Relaxed structures: Al2SbBi

The amount of Se in Al2SbBi was varied, by putting it in place of one Bi atom in cells of 32 and 16 atoms. In each cell the atoms and the lattice relaxed.

Se substituting for Bi in Al2SbBi (P-4m2), 12.5% Se, relaxed in LDA (VASP):
{"group": "I-42m", "cell": {"a": 12.361, "c": 12.419}, "sites": [["Al", "8i", 0.1195, 0.1195, 0.8774], ["Al", "8i", 0.1262, 0.1262, 0.3722], ["Al", "16j", 0.1243, 0.3736, 0.6299], ["Bi", "2b", 0, 0, 0.5], ["Bi", "4c", 0, 0.5, 0], ["Bi", "8i", 0.2475, 0.2475, 0.0011], ["Sb", "16j", 0.001, 0.2472, 0.2472], ["Se", "2a", 0, 0, 0]]}

Se substituting for Bi in Al2SbBi (P-4m2), 25% Se, relaxed in LDA (VASP):
{"group": "I-4m2", "cell": {"a": 8.698, "c": 12.389}, "sites": [["Al", "8i", 0, 0.2415, 0.8748], ["Al", "8i", 0, 0.2505, 0.3721], ["Bi", "2b", 0, 0, 0.5], ["Bi", "4f", 0, 0.5, 0.5015], ["Sb", "8h", 0.2498, 0.2502, 0.75], ["Se", "2a", 0, 0, 0]]}
